Relaxed structures: CuO

The amount of Ge in CuO was varied, by putting it in place of one O atom in cells of 40, 16 and 8 atoms. In each cell the atoms and the lattice relaxed.

CuO (P42/mmc), relaxed in MS2 (VASP):
{"group": "P4_2/mmc", "cell": {"a": 2.904, "c": 5.111}, "sites": [["Cu", "2c", 0, 0.5, 0], ["O", "2e", 0, 0, 0.25]]}

CuO (P42/mmc), relaxed in LDA (CP2K):
{"group": "P4_2/mmc", "cell": {"a": 2.874, "c": 5.083}, "sites": [["Cu", "2c", 0, 0.5, 0], ["O", "2e", 0, 0, 0.25]]}

Ge substituting for O in CuO (P42/mmc), 5% Ge, relaxed in r2SCAN (our DFT code):
{"group": "I-4", "cell": {"a": 9.284, "c": 10.272}, "sites": [["Cu", "8g", 0.0364, 0.6493, 0.377], ["Cu", "8g", 0.0507, 0.1473, 0.6285], ["Cu", "8g", 0.0546, 0.6506, 0.8745], ["Cu", "8g", 0.0591, 0.1746, 0.1457], ["Cu", "8g", 0.2383, 0.246, 0.8837], ["Ge", "2a", 0, 0, 0], ["O", "2b", 0, 0, 0.5], ["O", "4e", 0, 0, 0.2429], ["O", "8g", 0.0954, 0.299, 0.7545], ["O", "8g", 0.0956, 0.3122, 0.0066], ["O", "8g", 0.1076, 0.2928, 0.5058], ["O", "8g", 0.1256, 0.3277, 0.2632]]}

Ge substituting for O in CuO (P42/mmc), 5% Ge, relaxed in PBEsol (our DFT code):
{"group": "I-4", "cell": {"a": 9.275, "c": 10.216}, "sites": [["Cu", "8g", 0.0374, 0.6487, 0.6224], ["Cu", "8g", 0.0509, 0.1475, 0.3719], ["Cu", "8g", 0.0543, 0.6521, 0.1259], ["Cu", "8g", 0.0594, 0.1738, 0.8524], ["Cu", "8g", 0.2382, 0.2439, 0.1159], ["Ge", "2a", 0, 0, 0], ["O", "2b", 0, 0, 0.5], ["O", "4e", 0, 0, 0.2439], ["O", "8g", 0.0956, 0.3097, 0.9932], ["O", "8g", 0.0962, 0.2984, 0.2456], ["O", "8g", 0.1068, 0.2941, 0.4939], ["O", "8g", 0.1242, 0.3279, 0.7363]]}

Ge substituting for O in CuO (P42/mmc), 5% Ge, relaxed in HSE06 (our DFT code):
{"group": "I-4", "cell": {"a": 9.389, "c": 10.174}, "sites": [["Cu", "8g", 0.0323, 0.3489, 0.1221], ["Cu", "8g", 0.0506, 0.8559, 0.8689], ["Cu", "8g", 0.0562, 0.3499, 0.6247], ["Cu", "8g", 0.0594, 0.8189, 0.3559], ["Cu", "8g", 0.2361, 0.7527, 0.6178], ["Ge", "2b", 0, 0, 0.5], ["O", "2a", 0, 0, 0], ["O", "4e", 0, 0, 0.27], ["O", "8g", 0.0922, 0.6996, 0.7461], ["O", "8g", 0.0948, 0.6811, 0.4969], ["O", "8g", 0.1145, 0.7119, 0.9939], ["O", "8g", 0.132, 0.6671, 0.2366]]}

Ge substituting for O in CuO (P42/mmc), 5% Ge, relaxed in HISS (our DFT code) (doubtful: this method may have relaxed the cell to another structure than the given one):
{"group": "I-4", "cell": {"a": 9.326, "c": 10.123}, "sites": [["Cu", "8g", 0.0282, 0.6514, 0.3791], ["Cu", "8g", 0.0506, 0.1409, 0.6335], ["Cu", "8g", 0.0571, 0.6491, 0.8746], ["Cu", "8g", 0.0574, 0.1858, 0.1433], ["Cu", "8g", 0.2347, 0.2493, 0.8827], ["Ge", "2a", 0, 0, 0], ["O", "2b", 0, 0, 0.5], ["O", "4e", 0, 0, 0.221], ["O", "8g", 0.0897, 0.322, 0.0011], ["O", "8g", 0.0911, 0.3049, 0.7545], ["O", "8g", 0.1228, 0.2874, 0.5093], ["O", "8g", 0.1402, 0.3341, 0.2629]]}

Ge substituting for O in CuO (P42/mmc), 12.5% Ge, relaxed in r2SCAN (our DFT code):
{"group": "I-4m2", "cell": {"a": 6.016, "c": 10.499}, "sites": [["Cu", "8i", 0, 0.2484, 0.374], ["Cu", "8i", 0, 0.2721, 0.8661], ["Ge", "2a", 0, 0, 0], ["O", "2b", 0, 0, 0.5], ["O", "2c", 0, 0.5, 0.25], ["O", "2d", 0, 0.5, 0.75], ["O", "4e", 0, 0, 0.2429], ["O", "4f", 0, 0.5, 0.5021]]}

Ge substituting for O in CuO (P42/mmc), 12.5% Ge, relaxed in PBEsol (our DFT code):
{"group": "I-4m2", "cell": {"a": 6.01, "c": 10.444}, "sites": [["Cu", "8i", 0, 0.2485, 0.374], ["Cu", "8i", 0, 0.2723, 0.8657], ["Ge", "2a", 0, 0, 0], ["O", "2b", 0, 0, 0.5], ["O", "2c", 0, 0.5, 0.25], ["O", "2d", 0, 0.5, 0.75], ["O", "4e", 0, 0, 0.2433], ["O", "4f", 0, 0.5, 0.5009]]}

Ge substituting for O in CuO (P42/mmc), 12.5% Ge, relaxed in HSE06 (our DFT code):
{"group": "I-4m2", "cell": {"a": 6.157, "c": 10.303}, "sites": [["Cu", "8i", 0, 0.2458, 0.3711], ["Cu", "8i", 0, 0.2793, 0.8718], ["Ge", "2a", 0, 0, 0], ["O", "2b", 0, 0, 0.5], ["O", "2c", 0, 0.5, 0.25], ["O", "2d", 0, 0.5, 0.75], ["O", "4e", 0, 0, 0.2236], ["O", "4f", 0, 0.5, 0.001]]}

Ge substituting for O in CuO (P42/mmc), 12.5% Ge, relaxed in HISS (our DFT code) (doubtful: this method may have relaxed the cell to another structure than the given one):
{"group": "I-4m2", "cell": {"a": 6.153, "c": 10.256}, "sites": [["Cu", "8i", 0, 0.2461, 0.3719], ["Cu", "8i", 0, 0.2817, 0.8753], ["Ge", "2a", 0, 0, 0], ["O", "2b", 0, 0, 0.5], ["O", "2c", 0, 0.5, 0.25], ["O", "2d", 0, 0.5, 0.75], ["O", "4e", 0, 0, 0.2077], ["O", "4f", 0, 0.5, 0.5002]]}

Ge substituting for O in CuO (P42/mmc), 25% Ge, relaxed in r2SCAN (our DFT code):
{"group": "I-42m", "cell": {"a": 4.554, "c": 10.056}, "sites": [["Cu", "8i", 0.2151, 0.2151, 0.6371], ["Ge", "2a", 0, 0, 0], ["O", "2b", 0, 0, 0.5], ["O", "4e", 0, 0, 0.2176]]}

Ge substituting for O in CuO (P42/mmc), 25% Ge, relaxed in PBEsol (our DFT code):
{"group": "I-42m", "cell": {"a": 4.518, "c": 10.082}, "sites": [["Cu", "8i", 0.2148, 0.2148, 0.6378], ["Ge", "2a", 0, 0, 0], ["O", "2b", 0, 0, 0.5], ["O", "4e", 0, 0, 0.2181]]}

Ge substituting for O in CuO (P42/mmc), 25% Ge, relaxed in WC (GPAW):
{"group": "I-42m", "cell": {"a": 4.545, "c": 10.107}, "sites": [["Cu", "8i", 0.2146, 0.2146, 0.8621], ["Ge", "2b", 0, 0, 0.5], ["O", "2a", 0, 0, 0], ["O", "4e", 0, 0, 0.283]]}

Ge substituting for O in CuO (P42/mmc), 25% Ge, relaxed in MS2 (VASP):
{"group": "I-42m", "cell": {"a": 4.523, "c": 10.107}, "sites": [["Cu", "8i", 0.2154, 0.2154, 0.6371], ["Ge", "2a", 0, 0, 0], ["O", "2b", 0, 0, 0.5], ["O", "4e", 0, 0, 0.2183]]}

Ge substituting for O in CuO (P42/mmc), 25% Ge, relaxed in HSE06 (our DFT code):
{"group": "I-42m", "cell": {"a": 4.629, "c": 9.989}, "sites": [["Cu", "8i", 0.2116, 0.2116, 0.638], ["Ge", "2a", 0, 0, 0], ["O", "2b", 0, 0, 0.5], ["O", "4e", 0, 0, 0.21]]}

Ge substituting for O in CuO (P42/mmc), 25% Ge, relaxed in HISS (our DFT code):
{"group": "I-42m", "cell": {"a": 4.61, "c": 9.965}, "sites": [["Cu", "8i", 0.2106, 0.2106, 0.6386], ["Ge", "2a", 0, 0, 0], ["O", "2b", 0, 0, 0.5], ["O", "4e", 0, 0, 0.2081]]}

Ge substituting for O in CuO (P42/mmc), 25% Ge, relaxed in LDA (CP2K):
{"group": "I-42m", "cell": {"a": 4.482, "c": 10.02}, "sites": [["Cu", "8i", 0.2156, 0.2156, 0.862], ["Ge", "2b", 0, 0, 0.5], ["O", "2a", 0, 0, 0], ["O", "4e", 0, 0, 0.2814]]}
